Computed properties of Ta2N2PCl (Pc)

The starting structure is that of TaNO (P2_1/c), with O replaced by equal parts of P and Cl in one ordered arrangement.

PBE: plane-wave DFT (VASP), gave the structure
PET-MAD-S 1.6: machine-learned potential, relaxed for itself

Computing times, on virtual CPUs of a shared server
Method | k-points | One run
PBE (VASP) | 6×6×6 | 4.1 min on 2 CPUs
PET-MAD-S 1.6 | n/a | under 1 s on 1 CPU
One run is the wall time to compute the 12-atom cell from scratch, at fixed geometry with those k-points, plus any analysis of its bands, orbitals and charges, which differs between methods.

A machine-learned potential finds that this structure, once disturbed, distorts and gains at least 17 meV per atom. The density of states is a broadened average over interpolated bands, and can be 20% or more from the value at the Fermi level itself. The formation energy's elemental references include orthorhombic P. The k-mesh alone can make changes of about 3% in the density of states, so its trend here is hardly resolved.

data_Ta2N2PCl
_symmetry_space_group_name_H-M 'Pc'
_symmetry_Int_Tables_number 7
_cell_length_a 6.016
_cell_length_b 5.332
_cell_length_c 5.562
_cell_angle_alpha 90
_cell_angle_beta 102.15
_cell_angle_gamma 90
loop_
_atom_site_label
_atom_site_fract_x
_atom_site_fract_y
_atom_site_fract_z
N1 0.4335 0.5005 0.4795
N2 0.555 0.0017 0.0073
P1 0.9416 0.5174 0.1134
Cl1 0.0725 0.0075 0.9053
Ta1 0.3582 0.23 0.7124
Ta2 0.6391 0.2865 0.2822

At 0 K, PET-MAD-S 1.6 finds it unstable, with imaginary vibration in a supercell of 24 atoms (down to 68i cm⁻¹).

Method | Formation energy (eV/atom) | Volume per atom (Å³) | Bulk modulus (GPa) | Density of states within 0.4 eV of E_F (states/eV per atom)
PBE | −0.699 | 14.53 | n/a | 0.28
PET-MAD-S 1.6 | −0.918 | 14.27 | 151 | n/a

It has no band gap in PBE, and the states at the Fermi level are mainly Ta d.